Relaxed structures: Pb4SnSe5

Biaxial strain was applied to Pb4SnSe5 in the (001) plane. Positive strain is tensile. The atoms and the rest of the lattice relaxed, so that the only stress is the imposed one.

Pb4SnSe5 (I4/mmm), -1.2% biaxial strain in the (001) plane, relaxed in PBEsol (VASP):
{"group": "I4/mmm", "cell": {"a": 4.24, "c": 30.46}, "sites": [["Pb", "4e", 0, 0, 0.1994], ["Pb", "4e", 0, 0, 0.4003], ["Se", "2b", 0, 0, 0.5], ["Se", "4e", 0, 0, 0.0981], ["Se", "4e", 0, 0, 0.2996], ["Sn", "2a", 0, 0, 0]]}

Pb4SnSe5 (I4/mmm), +1.2% biaxial strain in the (001) plane, relaxed in PBEsol (VASP):
{"group": "I4/mmm", "cell": {"a": 4.343, "c": 30.331}, "sites": [["Pb", "4e", 0, 0, 0.1995], ["Pb", "4e", 0, 0, 0.4004], ["Se", "2b", 0, 0, 0.5], ["Se", "4e", 0, 0, 0.0982], ["Se", "4e", 0, 0, 0.2997], ["Sn", "2a", 0, 0, 0]]}

Pb4SnSe5 (I4/mmm), +2.4% biaxial strain in the (001) plane, relaxed in PBEsol (VASP):
{"group": "I4/mmm", "cell": {"a": 4.395, "c": 30.268}, "sites": [["Pb", "4e", 0, 0, 0.1995], ["Pb", "4e", 0, 0, 0.4004], ["Se", "2b", 0, 0, 0.5], ["Se", "4e", 0, 0, 0.0983], ["Se", "4e", 0, 0, 0.2998], ["Sn", "2a", 0, 0, 0]]}

Pb4SnSe5 (I4/mmm), +2.4% biaxial strain in the (001) plane, other dimensions held, relaxed in PBEsol (VASP):
{"group": "I4/mmm", "cell": {"a": 4.395, "c": 30.395}, "sites": [["Pb", "4e", 0, 0, 0.1996], ["Pb", "4e", 0, 0, 0.4005], ["Se", "2b", 0, 0, 0.5], ["Se", "4e", 0, 0, 0.0983], ["Se", "4e", 0, 0, 0.2998], ["Sn", "2a", 0, 0, 0]]}
